Relaxed structures: NbTi3O8

Biaxial strain was applied to NbTi3O8 in the (001) plane. Positive strain is tensile. Indices refer to the conventional cell of the ordered crystal (C2/m). On the tetragonal axes of the simpler crystal in which Ti and Nb aren't told apart, (001) is of the type {100}. The atoms and the rest of the lattice relaxed, so that the only stress is the imposed one.

NbTi3O8 (C2/m), spin-polarized, relaxed in PBE (VASP):
{"group": "C2/m", "cell": {"a": 9.413, "b": 5.985, "c": 4.706, "beta": 90.49}, "sites": [["Nb", "2a", 0, 0, 0], ["O", "4i", 0.152, 0, 0.3058], ["O", "4i", 0.153, 0.5, 0.3041], ["O", "8j", 0.0987, 0.2509, 0.8025], ["Ti", "2b", 0, 0.5, 0], ["Ti", "4f", 0.25, 0.25, 0.5]]}

NbTi3O8 (C2/m), -2.4% biaxial strain in the (001) plane, spin-polarized, relaxed in PBE (VASP):
{"group": "C2/m", "cell": {"a": 9.187, "b": 5.841, "c": 4.84, "beta": 90.54}, "sites": [["Nb", "2a", 0, 0, 0], ["O", "4i", 0.1453, 0, 0.3156], ["O", "4i", 0.147, 0.5, 0.3129], ["O", "8j", 0.1057, 0.2517, 0.8114], ["Ti", "2b", 0, 0.5, 0], ["Ti", "4f", 0.25, 0.25, 0.5]]}

NbTi3O8 (C2/m), -1.2% biaxial strain in the (001) plane, spin-polarized, relaxed in PBE (VASP):
{"group": "C2/m", "cell": {"a": 9.3, "b": 5.913, "c": 4.774, "beta": 90.51}, "sites": [["Nb", "2a", 0, 0, 0], ["O", "4i", 0.1489, 0, 0.3104], ["O", "4i", 0.1502, 0.5, 0.3082], ["O", "8j", 0.102, 0.2513, 0.8066], ["Ti", "2b", 0, 0.5, 0], ["Ti", "4f", 0.25, 0.25, 0.5]]}

NbTi3O8 (C2/m), +1.2% biaxial strain in the (001) plane, spin-polarized, relaxed in PBE (VASP):
{"group": "C2/m", "cell": {"a": 9.525, "b": 6.057, "c": 4.638, "beta": 90.47}, "sites": [["Nb", "2a", 0, 0, 0], ["O", "4i", 0.1545, 0, 0.3021], ["O", "4i", 0.1552, 0.5, 0.3007], ["O", "8j", 0.096, 0.2505, 0.7992], ["Ti", "2b", 0, 0.5, 0], ["Ti", "4f", 0.25, 0.25, 0.5]]}

NbTi3O8 (C2/m), +2.4% biaxial strain in the (001) plane, spin-polarized, relaxed in PBE (VASP):
{"group": "C2/m", "cell": {"a": 9.638, "b": 6.128, "c": 4.571, "beta": 90.46}, "sites": [["Nb", "2a", 0, 0, 0], ["O", "4i", 0.1563, 0, 0.2993], ["O", "4i", 0.1568, 0.5, 0.2981], ["O", "8j", 0.0939, 0.25, 0.7966], ["Ti", "2b", 0, 0.5, 0], ["Ti", "4f", 0.25, 0.25, 0.5]]}

NbTi3O8 (C2/m), +2.4% biaxial strain in the (001) plane, other dimensions held, spin-polarized, relaxed in PBE (VASP):
{"group": "C2/m", "cell": {"a": 9.638, "b": 6.128, "c": 4.706, "beta": 90.5}, "sites": [["Nb", "2a", 0, 0, 0], ["O", "4i", 0.1541, 0, 0.3041], ["O", "4i", 0.1554, 0.5, 0.3046], ["O", "8j", 0.0955, 0.2497, 0.8032], ["Ti", "2b", 0, 0.5, 0], ["Ti", "4f", 0.25, 0.25, 0.5]]}
